Relaxed structures: Bi4AsO4Br

Hydrostatic pressure was applied to Bi4AsO4Br. The atoms and the lattice relaxed at each pressure.

Bi4AsO4Br (C2/m), at 0.5 GPa, relaxed in PBE (Quantum ESPRESSO):
{"group": "C2/m", "cell": {"a": 12.886, "b": 3.922, "c": 8.104, "beta": 104.4}, "sites": [["As", "2c", 0, 0, 0.5], ["Bi", "4i", 0.1359, 0.5, 0.3661], ["Bi", "4i", 0.1603, 0.5, 0.8323], ["Br", "2a", 0, 0, 0], ["O", "4i", 0.2459, 0.5, 0.1189], ["O", "4i", 0.2495, 0, 0.3778]]}

Bi4AsO4Br (C2/m), at 1 GPa, relaxed in PBE (Quantum ESPRESSO):
{"group": "C2/m", "cell": {"a": 12.846, "b": 3.914, "c": 8.076, "beta": 104.78}, "sites": [["As", "2c", 0, 0, 0.5], ["Bi", "4i", 0.1357, 0.5, 0.3635], ["Bi", "4i", 0.1596, 0.5, 0.8305], ["Br", "2a", 0, 0, 0], ["O", "4i", 0.2456, 0.5, 0.1196], ["O", "4i", 0.2492, 0, 0.3779]]}

Bi4AsO4Br (C2/m), at 2 GPa, relaxed in PBE (Quantum ESPRESSO):
{"group": "C2/m", "cell": {"a": 12.777, "b": 3.898, "c": 8.029, "beta": 105.4}, "sites": [["As", "2c", 0, 0, 0.5], ["Bi", "4i", 0.1355, 0.5, 0.3589], ["Bi", "4i", 0.1584, 0.5, 0.8274], ["Br", "2a", 0, 0, 0], ["O", "4i", 0.2451, 0.5, 0.1208], ["O", "4i", 0.2487, 0, 0.3781]]}
